Relaxed structures: KCo2In9

In KCo2In9, every In atom was replaced by Mg, Al, Zn or Ga. Each began in the structure of KCo2In9, and the atoms and the lattice relaxed within its symmetry.

KCo2In9 (P6/mmm), relaxed in PBEsol (GPAW):
{"group": "P6/mmm", "cell": {"a": 8.703, "c": 4.173}, "sites": [["Co", "2c", "1/3", "2/3", 0], ["In", "3f", 0, 0.5, 0], ["In", "6m", 0.2091, 0.4183, 0.5], ["K", "1a", 0, 0, 0]]}

KCo2In9 (P6/mmm), relaxed in optB88-vdW (VASP):
{"group": "P6/mmm", "cell": {"a": 8.843, "c": 4.272}, "sites": [["Co", "2c", "1/3", "2/3", 0], ["In", "3f", 0, 0.5, 0], ["In", "6m", 0.2082, 0.4164, 0.5], ["K", "1a", 0, 0, 0]]}

KCo2Mg9 (P6/mmm), spin-polarized, relaxed in optB88-vdW (VASP):
{"group": "P6/mmm", "cell": {"a": 8.962, "c": 4.068}, "sites": [["Co", "2c", "1/3", "2/3", 0], ["K", "1a", 0, 0, 0], ["Mg", "3f", 0, 0.5, 0], ["Mg", "6m", 0.2198, 0.4395, 0.5]]}

KCo2Mg9 (P6/mmm), spin-polarized, relaxed in LDA (CP2K):
{"group": "P6/mmm", "cell": {"a": 8.909, "c": 4.014}, "sites": [["Co", "2c", "1/3", "2/3", 0], ["K", "1a", 0, 0, 0], ["Mg", "3f", 0, 0.5, 0], ["Mg", "6m", 0.2186, 0.4372, 0.5]]}

KCo2Al9 (P6/mmm), relaxed in optB88-vdW (VASP):
{"group": "P6/mmm", "cell": {"a": 7.975, "c": 3.857}, "sites": [["Al", "3f", 0, 0.5, 0], ["Al", "6m", 0.2135, 0.427, 0.5], ["Co", "2c", "1/3", "2/3", 0], ["K", "1a", 0, 0, 0]]}

KCo2Al9 (P6/mmm), relaxed in LDA (CP2K):
{"group": "P6/mmm", "cell": {"a": 7.837, "c": 3.785}, "sites": [["Al", "3f", 0, 0.5, 0], ["Al", "6m", 0.2146, 0.4292, 0.5], ["Co", "2c", "1/3", "2/3", 0], ["K", "1a", 0, 0, 0]]}

KCo2Zn9 (P6/mmm), relaxed in optB88-vdW (VASP):
{"group": "P6/mmm", "cell": {"a": 8.102, "c": 3.759}, "sites": [["Co", "2c", "1/3", "2/3", 0], ["K", "1a", 0, 0, 0], ["Zn", "3f", 0, 0.5, 0], ["Zn", "6m", 0.2136, 0.4272, 0.5]]}

KCo2Zn9 (P6/mmm), relaxed in LDA (CP2K):
{"group": "P6/mmm", "cell": {"a": 7.891, "c": 3.608}, "sites": [["Co", "2c", "1/3", "2/3", 0], ["K", "1a", 0, 0, 0], ["Zn", "3f", 0, 0.5, 0], ["Zn", "6m", 0.2129, 0.4257, 0.5]]}

KCo2Ga9 (P6/mmm), relaxed in optB88-vdW (VASP):
{"group": "P6/mmm", "cell": {"a": 7.978, "c": 3.864}, "sites": [["Co", "2c", "1/3", "2/3", 0], ["Ga", "3f", 0, 0.5, 0], ["Ga", "6m", 0.208, 0.416, 0.5], ["K", "1a", 0, 0, 0]]}

KCo2Ga9 (P6/mmm), relaxed in LDA (CP2K):
{"group": "P6/mmm", "cell": {"a": 7.809, "c": 3.752}, "sites": [["Co", "2c", "1/3", "2/3", 0], ["Ga", "3f", 0, 0.5, 0], ["Ga", "6m", 0.2082, 0.4164, 0.5], ["K", "1a", 0, 0, 0]]}

KCo2Mg9 (P6/mmm), held on the lattice of KCo2In9, relaxed in PBEsol (GPAW):
{"group": "P6/mmm", "cell": {"a": 8.704, "c": 4.172}, "sites": [["Co", "2c", "1/3", "2/3", 0], ["K", "1a", 0, 0, 0], ["Mg", "3f", 0, 0.5, 0], ["Mg", "6m", 0.2189, 0.4378, 0.5]]}

KCo2Mg9 (P6/mmm), held on the lattice of KCo2In9, relaxed in optB88-vdW (VASP):
{"group": "P6/mmm", "cell": {"a": 8.843, "c": 4.272}, "sites": [["Co", "2c", "1/3", "2/3", 0], ["K", "1a", 0, 0, 0], ["Mg", "3f", 0, 0.5, 0], ["Mg", "6m", 0.2202, 0.4403, 0.5]]}

KCo2Mg9 (P6/mmm), held on the lattice of KCo2In9, relaxed in LDA (CP2K):
{"group": "P6/mmm", "cell": {"a": 8.629, "c": 4.139}, "sites": [["Co", "2c", "1/3", "2/3", 0], ["K", "1a", 0, 0, 0], ["Mg", "3f", 0, 0.5, 0], ["Mg", "6m", 0.2168, 0.4336, 0.5]]}
